Computed properties of SrLa (Cmmm)

This crystal was built from SrEu (Cmmm; itself made from Eu by substitution) by replacing Eu by La.

The geometry is from PBEsol (420 eV cutoff) under symmetry constraints. Values from r2SCAN follow a separate relaxation.

Computing times, on virtual CPUs of a shared Intel Xeon (Granite Rapids) server
Method | k-points | One run
PBEsol | 10×10×3 | 18 s on 1 CPU
r2SCAN | 10×10×3 | 76 s on 1 CPU
HSEsol | 6×6×2 | 4.9 min on 1 CPU
One run is the wall time to compute the 4-atom cell from scratch, at fixed geometry with those k-points, plus any analysis of its bands, orbitals and charges, which differs between methods.

A machine-learned potential finds that this structure, once disturbed, distorts and gains at least 40 meV per atom. The density of states is a broadened average over interpolated bands, and can be 20% or more from the value at the Fermi level itself.

Property | Method and value
Formation energy (eV/atom) | PBEsol gives 0.188, r2SCAN gives 0.159
Volume per atom (Å³) | PBEsol gives 41.35, r2SCAN gives 44.93
Density of states within 0.4 eV of E_F (states/eV per atom) | PBEsol gives 1.65, r2SCAN gives 1.55

It has no band gap in PBEsol, and the states at the Fermi level are mainly La d. The machine-learned potential MACE-MPA-0 has no result, as it relaxes the parent to another structure.

At 0 K, PBEsol finds almost no stiffness against one strain. In PBEsol it is unstable against its elements.

The crystal is orthorhombic (Cmmm). Its 4-atom cell in extended XYZ format, in Å:
4
Lattice="-3.0821 0 2.0756 3.0821 0 2.0756 0 12.9265 0" pbc="T T T"
Sr 0 0 0
Sr 0 6.463 0
La 0 3.232 2.076
La 0 9.695 2.076